Relaxed structures: Sn3S5Se

The amount of Sb in Sn3S5Se was varied, by putting it in place of one S atom (site 3 of 5) in cells of 36 and 9 atoms. In each cell the atoms and the lattice relaxed.

Sb substituting for S (site 3 of 5) in Sn3S5Se (P3m1), 5% Sb, spin-polarized, relaxed in PBE+D3(BJ) (VASP):
{"group": "P3m1", "cell": {"a": 7.411, "c": 17.649}, "sites": [["S", "1a", 0, 0, 0.2481], ["S", "1a", 0, 0, 0.9172], ["S", "1b", "1/3", "2/3", 0.0826], ["S", "1b", "1/3", "2/3", 0.7513], ["S", "3d", 0.008, 0.504, 0.245], ["S", "3d", 0.3332, 0.1666, 0.0833], ["S", "3d", 0.3382, 0.1691, 0.755], ["S", "3d", 0.5001, 0.0003, 0.9173], ["S", "3d", 0.5017, 0.0034, 0.5859], ["Sb", "1a", 0, 0, 0.5527], ["Se", "1b", "1/3", "2/3", 0.4235], ["Se", "3d", 0.3432, 0.1716, 0.4225], ["Sn", "1c", "2/3", "1/3", 0.0002], ["Sn", "1c", "2/3", "1/3", 0.3213], ["Sn", "1c", "2/3", "1/3", 0.6695], ["Sn", "3d", 0.1657, 0.3313, 0.6709], ["Sn", "3d", 0.1667, 0.3334, 0], ["Sn", "3d", 0.1668, 0.3336, 0.3313]]}

Sb substituting for S (site 3 of 5) in Sn3S5Se (P3m1), 20% Sb, relaxed in PBE+D3(BJ) (VASP):
9
Lattice="3.6828 0 0 -1.8414 3.1894 0 0 0 18.3433" pbc="T T T"
Sn 0 0 0.052
S 0 2.126 1.524
S 1.841 1.063 4.355
Sn 0 0 5.833
Se 0 2.126 7.503
Sb 1.841 1.063 10.426
Sn 0 0 12.638
S 0 2.126 14.124
S 1.841 1.063 16.92

Sb substituting for S (site 3 of 5) in Sn3S5Se (P3m1), 20% Sb, relaxed in r2SCAN+rVV10 (VASP):
9
Lattice="3.6827 0 0 -1.8414 3.1893 0 0 0 18.9514" pbc="T T T"
Sn 0 0 0.049
S 0 2.126 1.505
S 1.841 1.063 4.52
Sn 0 0 5.982
Se 0 2.126 7.609
Sb 1.841 1.063 10.932
Sn 0 0 13.099
S 0 2.126 14.568
S 1.841 1.063 17.542
